Relaxed structures: Tl2TeCl2Br4

Films of Tl2TeCl2Br4 were cut with (001) or (110) faces. Each has the bulk's composition, and bare surfaces. Indices refer to the conventional cell of the ordered crystal (C2/m). The in-plane lattice was held at the bulk's, and all atoms relaxed.

The (001) surface of Tl2TeCl2Br4 (C2/m), 12.1 Å film, relaxed in HSE06:
18
Lattice="7.5164 -0.051 0 -3.5864 6.6057 0 0 0 22.8772" pbc="T T F"
Cl 1.808 3.371 6.533
Br 3.491 0.112 6.986
Br 5.476 3.422 6.986
Tl 6.9 0.318 7.257
Te 3.315 2.468 8.257
Br 1.198 1.535 9.72
Br 3.14 4.775 9.72
Tl -0.541 4.78 10.015
Cl 4.899 1.518 10.102
Cl -2.065 5.693 12.775
Tl 3.375 2.432 12.862
Br -0.306 2.437 13.157
Br 1.637 5.676 13.157
Te -0.481 4.744 14.62
Tl 7.037 0.237 15.62
Br 2.929 0.493 15.891
Br 4.875 3.738 15.891
Cl 1.026 3.84 16.345

The (001) surface of Tl2TeCl2Br4 (C2/m), 12.1 Å film, relaxed in PBEsol:
18
Lattice="7.2038 -0.0004 0 -3.3945 6.3539 0 0 0 22.8772" pbc="T T F"
Cl 1.83 3.221 6.522
Br -1.709 3.279 7.131
Br 0.112 6.316 7.131
Tl 6.836 0.22 7.243
Te 3.284 2.35 8.342
Br 1.136 1.454 9.775
Br 3.062 4.667 9.775
Tl -0.399 4.558 10.048
Cl 4.775 1.456 10.242
Cl -2.012 5.525 12.635
Tl 3.162 2.423 12.829
Br -0.299 2.314 13.102
Br 1.628 5.527 13.102
Te -0.521 4.631 14.535
Tl 6.526 0.406 15.634
Br 2.652 0.665 15.746
Br 4.472 3.701 15.746
Cl 0.933 3.759 16.356

The (001) surface of Tl2TeCl2Br4 (C2/m), 12.1 Å film, relaxed in r2SCAN:
18
Lattice="7.3408 -0.0092 0 -3.4668 6.4705 0 0 0 22.8772" pbc="T T F"
Cl 1.874 3.268 6.498
Br 3.562 -0.004 7.053
Br -1.785 3.331 7.053
Tl 6.982 0.206 7.193
Te 3.356 2.38 8.289
Br 1.203 1.467 9.746
Br 3.147 4.71 9.746
Tl -0.428 4.649 10.074
Cl 4.88 1.466 10.18
Cl -2.073 5.635 12.697
Tl 3.235 2.452 12.803
Br -0.339 2.391 13.131
Br 1.605 5.634 13.131
Te -0.549 4.721 14.588
Tl 6.633 0.415 15.685
Br 2.712 0.634 15.825
Br 4.592 3.77 15.825
Cl 0.933 3.832 16.38

The (001) surface of Tl2TeCl2Br4 (C2/m), 12.1 Å film, relaxed in r2SCAN+rVV10:
18
Lattice="7.1993 0.0181 0 -3.3761 6.3587 0 0 0 22.8772" pbc="T T F"
Cl 1.891 3.201 6.496
Br -1.649 3.243 7.101
Br 0.186 6.303 7.101
Tl 6.972 0.154 7.182
Te 3.349 2.326 8.32
Br 1.196 1.426 9.774
Br 3.129 4.649 9.774
Tl -0.378 4.561 10.118
Cl 4.845 1.429 10.218
Cl -2.066 5.573 12.659
Tl 3.158 2.441 12.759
Br -0.349 2.353 13.103
Br 1.583 5.576 13.103
Te -0.57 4.676 14.557
Tl 6.383 0.508 15.695
Br 2.594 0.699 15.777
Br 4.429 3.759 15.777
Cl 0.888 3.802 16.381

The (110) surface of Tl2TeCl2Br4 (C2/m), 11.9 Å film, relaxed in HSE06:
18
Lattice="7.5163 -0.0729 0 -3.5319 6.7017 0 0 0 22.428" pbc="T T F"
Br 0.881 6.411 6.457
Br -1.682 3.56 6.638
Cl 1.976 2.869 6.742
Tl 0.326 -0.002 7.277
Te 0.43 4.342 8.049
Cl -1.099 5.852 9.48
Tl 4.083 2.057 9.58
Br 2.548 5.09 9.672
Br -0.009 2.231 9.793
Br 4.939 4.007 12.635
Br 2.382 1.148 12.756
Tl 0.847 4.181 12.848
Cl 6.029 0.386 12.948
Te 4.5 1.896 14.379
Tl -2.912 6.312 15.151
Cl 2.954 3.369 15.686
Br -0.904 2.75 15.79
Br 0.517 6.529 15.971

The (110) surface of Tl2TeCl2Br4 (C2/m), 11.9 Å film, relaxed in PBEsol:
18
Lattice="7.2038 -0.0006 0 -3.3231 6.4778 0 0 0 22.428" pbc="T T F"
Br 0.795 6.368 6.621
Cl 1.937 2.752 6.835
Br 5.45 3.414 6.771
Tl 0.241 0.024 7.359
Te 0.384 4.217 8.186
Tl 3.849 1.956 9.411
Cl -1.143 5.673 9.637
Br 2.474 4.992 9.767
Br 0.005 2.123 9.892
Br 4.779 3.984 12.536
Br 2.309 1.114 12.661
Cl 5.927 0.434 12.791
Tl 0.934 4.15 13.017
Te 4.4 1.889 14.242
Tl -2.661 6.083 15.069
Cl 2.846 3.354 15.593
Br -0.667 2.693 15.657
Br 0.665 6.217 15.807

The (110) surface of Tl2TeCl2Br4 (C2/m), 11.9 Å film, relaxed in r2SCAN:
18
Lattice="7.3408 0.0034 0 -3.3826 6.5807 0 0 0 22.428" pbc="T T F"
Br 0.795 6.417 6.529
Br -1.714 3.434 6.72
Cl 1.996 2.832 6.799
Tl 0.277 0.034 7.276
Te 0.414 4.288 8.126
Tl 3.947 1.99 9.506
Cl -1.142 5.75 9.574
Br 2.513 5.116 9.715
Br 0.054 2.184 9.871
Br 4.824 4.024 12.557
Br 2.364 1.092 12.713
Cl 6.02 0.458 12.854
Tl 0.93 4.218 12.922
Te 4.464 1.92 14.302
Tl -2.74 6.171 15.152
Cl 2.882 3.376 15.629
Br -0.749 2.771 15.708
Br 0.7 6.371 15.899

The (110) surface of Tl2TeCl2Br4 (C2/m), 11.9 Å film, relaxed in r2SCAN+rVV10:
18
Lattice="7.1986 0.0369 0 -3.2869 6.483 0 0 0 22.428" pbc="T T F"
Br 0.768 6.351 6.562
Cl 2.004 2.789 6.833
Br 5.501 3.379 6.794
Tl 0.279 0.047 7.295
Te 0.429 4.23 8.165
Tl 3.9 1.95 9.609
Cl -1.115 5.668 9.64
Br 2.514 5.094 9.735
Br 0.108 2.146 9.928
Br 4.704 4.006 12.5
Br 2.297 1.059 12.693
Cl 5.926 0.485 12.788
Tl 0.912 4.202 12.82
Te 4.383 1.923 14.263
Tl -2.665 6.069 15.133
Br -0.689 2.773 15.634
Cl 2.808 3.363 15.595
Br 0.756 6.285 15.866
